Relaxed structures: Y2ScGaN

In Y2ScGaN, every Sc atom was replaced by La or Lu. Each began in the structure of Y2ScGaN, and the atoms and the lattice relaxed within its symmetry.

Y2ScGaN (P4/mmm), relaxed in r2SCAN+SOC (our DFT code):
{"group": "P4/mmm", "cell": {"a": 4.733, "c": 4.408}, "sites": [["Ga", "1c", 0.5, 0.5, 0], ["N", "1b", 0, 0, 0.5], ["Sc", "1a", 0, 0, 0], ["Y", "2e", 0, 0.5, 0.5]]}

Y2ScGaN (P4/mmm), relaxed in OFR2 (VASP):
{"group": "P4/mmm", "cell": {"a": 4.698, "c": 4.387}, "sites": [["Ga", "1c", 0.5, 0.5, 0], ["N", "1b", 0, 0, 0.5], ["Sc", "1a", 0, 0, 0], ["Y", "2e", 0, 0.5, 0.5]]}

Y2LaGaN (P4/mmm), relaxed in PBEsol (our DFT code):
{"group": "P4/mmm", "cell": {"a": 4.735, "c": 4.962}, "sites": [["Ga", "1c", 0.5, 0.5, 0], ["La", "1a", 0, 0, 0], ["N", "1b", 0, 0, 0.5], ["Y", "2e", 0, 0.5, 0.5]]}

Y2LaGaN (P4/mmm), relaxed in r2SCAN+SOC (our DFT code):
{"group": "P4/mmm", "cell": {"a": 4.785, "c": 5.015}, "sites": [["Ga", "1c", 0.5, 0.5, 0], ["La", "1a", 0, 0, 0], ["N", "1b", 0, 0, 0.5], ["Y", "2e", 0, 0.5, 0.5]]}

Y2LaGaN (P4/mmm), relaxed in OFR2 (VASP):
{"group": "P4/mmm", "cell": {"a": 4.749, "c": 4.971}, "sites": [["Ga", "1c", 0.5, 0.5, 0], ["La", "1a", 0, 0, 0], ["N", "1b", 0, 0, 0.5], ["Y", "2e", 0, 0.5, 0.5]]}

Y2LuGaN (P4/mmm), relaxed in PBEsol (our DFT code):
{"group": "P4/mmm", "cell": {"a": 4.687, "c": 4.566}, "sites": [["Ga", "1c", 0.5, 0.5, 0], ["Lu", "1a", 0, 0, 0], ["N", "1b", 0, 0, 0.5], ["Y", "2e", 0, 0.5, 0.5]]}

Y2LuGaN (P4/mmm), relaxed in r2SCAN+SOC (our DFT code):
{"group": "P4/mmm", "cell": {"a": 4.729, "c": 4.597}, "sites": [["Ga", "1c", 0.5, 0.5, 0], ["Lu", "1a", 0, 0, 0], ["N", "1b", 0, 0, 0.5], ["Y", "2e", 0, 0.5, 0.5]]}

Y2LuGaN (P4/mmm), relaxed in OFR2 (VASP):
{"group": "P4/mmm", "cell": {"a": 4.696, "c": 4.575}, "sites": [["Ga", "1c", 0.5, 0.5, 0], ["Lu", "1a", 0, 0, 0], ["N", "1b", 0, 0, 0.5], ["Y", "2e", 0, 0.5, 0.5]]}

Y2LuGaN (P4/mmm), held on the lattice of Y2ScGaN, relaxed in r2SCAN (our DFT code):
{"group": "P4/mmm", "cell": {"a": 4.734, "c": 4.408}, "sites": [["Ga", "1c", 0.5, 0.5, 0], ["Lu", "1a", 0, 0, 0], ["N", "1b", 0, 0, 0.5], ["Y", "2e", 0, 0.5, 0.5]]}

Y2LuGaN (P4/mmm), held on the lattice of Y2ScGaN, relaxed in PBEsol (our DFT code):
{"group": "P4/mmm", "cell": {"a": 4.691, "c": 4.37}, "sites": [["Ga", "1c", 0.5, 0.5, 0], ["Lu", "1a", 0, 0, 0], ["N", "1b", 0, 0, 0.5], ["Y", "2e", 0, 0.5, 0.5]]}

Y2LuGaN (P4/mmm), held on the lattice of Y2ScGaN, relaxed in r2SCAN+SOC (our DFT code):
{"group": "P4/mmm", "cell": {"a": 4.733, "c": 4.408}, "sites": [["Ga", "1c", 0.5, 0.5, 0], ["Lu", "1a", 0, 0, 0], ["N", "1b", 0, 0, 0.5], ["Y", "2e", 0, 0.5, 0.5]]}

Y2LuGaN (P4/mmm), held on the lattice of Y2ScGaN, relaxed in OFR2 (VASP):
{"group": "P4/mmm", "cell": {"a": 4.699, "c": 4.387}, "sites": [["Ga", "1c", 0.5, 0.5, 0], ["Lu", "1a", 0, 0, 0], ["N", "1b", 0, 0, 0.5], ["Y", "2e", 0, 0.5, 0.5]]}
